Relaxed structures: Ga3AlIn2N6

Films of Ga3AlIn2N6 with (10-10) faces were cut to different thicknesses. Each has the bulk's composition, and bare surfaces. Indices refer to the conventional cell of the ordered crystal (P31m). On the hexagonal axes of the simpler crystal in which In and Al aren't told apart, (10-10) is of the type {11-20}. The in-plane lattice was held at the bulk's, and all atoms relaxed.

The (10-10) surface of Ga3AlIn2N6 (P31m), 4.9 Å film, relaxed in PBEsol (Quantum ESPRESSO):
12
Lattice="5.6873 0 0 0 5.3284 0 0 0 16.2866" pbc="T T F"
N 2.834 0.534 6.508
In 2.963 2.601 6.547
N 4.877 3.408 6.565
Ga 4.577 5.218 6.772
Ga 1.846 0.026 8.143
N 0.013 0.791 8.143
Al 0.008 2.734 8.143
N 1.755 3.405 8.143
Ga 4.577 5.218 9.514
In 2.963 2.601 9.739
N 4.877 3.408 9.722
N 2.834 0.534 9.779

The (10-10) surface of Ga3AlIn2N6 (P31m), 9.9 Å film, relaxed in PBEsol (Quantum ESPRESSO):
24
Lattice="5.6873 0 0 0 5.3284 0 0 0 21.2164" pbc="T T F"
In 2.961 2.595 6.533
N 4.86 3.406 6.544
N 2.85 0.534 6.564
Ga 4.572 5.198 6.869
Ga 1.836 0.002 8.117
Al 0.004 2.697 8.06
N 1.737 3.387 8.08
N 0.011 0.771 8.169
N 4.846 3.377 9.62
N 2.844 0.512 9.79
In 2.84 2.678 9.774
Ga 4.764 5.321 9.785
N 0 0.512 11.426
In 5.684 2.678 11.442
Ga 1.92 5.321 11.431
N 2.002 3.377 11.597
N 2.855 0.771 13.047
Ga 4.68 0.002 13.1
N 4.58 3.387 13.136
Al 2.848 2.697 13.156
Ga 1.728 5.198 14.347
N 0.006 0.534 14.652
In 0.117 2.595 14.684
N 2.016 3.406 14.673

The (10-10) surface of Ga3AlIn2N6 (P31m), 14.8 Å film, relaxed in PBEsol (Quantum ESPRESSO):
36
Lattice="5.6873 0 0 0 5.3284 0 0 0 26.1463" pbc="T T F"
In 2.962 2.6 6.523
N 4.862 3.409 6.528
N 2.852 0.54 6.579
Ga 4.573 5.198 6.876
Al 0.003 2.698 8.046
Ga 1.837 0.003 8.13
N 1.735 3.389 8.068
N 0.01 0.772 8.18
N 4.841 3.379 9.598
N 2.838 0.507 9.813
In 2.84 2.67 9.753
Ga 4.758 5.318 9.794
N 0.004 0.506 11.447
In 5.683 2.667 11.411
Ga 1.924 5.311 11.479
N 1.988 3.368 11.565
N 2.844 0.745 13.073
Al 2.844 2.671 13.073
N 4.573 3.369 13.073
Ga 4.687 5.308 13.073
N 1.988 3.368 14.581
N 0.004 0.506 14.7
In 5.683 2.667 14.736
Ga 1.924 5.311 14.668
N 2.838 0.507 16.333
In 2.84 2.67 16.393
Ga 4.758 5.318 16.353
N 4.841 3.379 16.548
Ga 1.837 0.003 18.016
N 0.01 0.772 17.966
Al 0.003 2.698 18.1
N 1.735 3.389 18.078
Ga 4.573 5.198 19.271
N 2.852 0.54 19.567
In 2.962 2.6 19.624
N 4.862 3.409 19.619
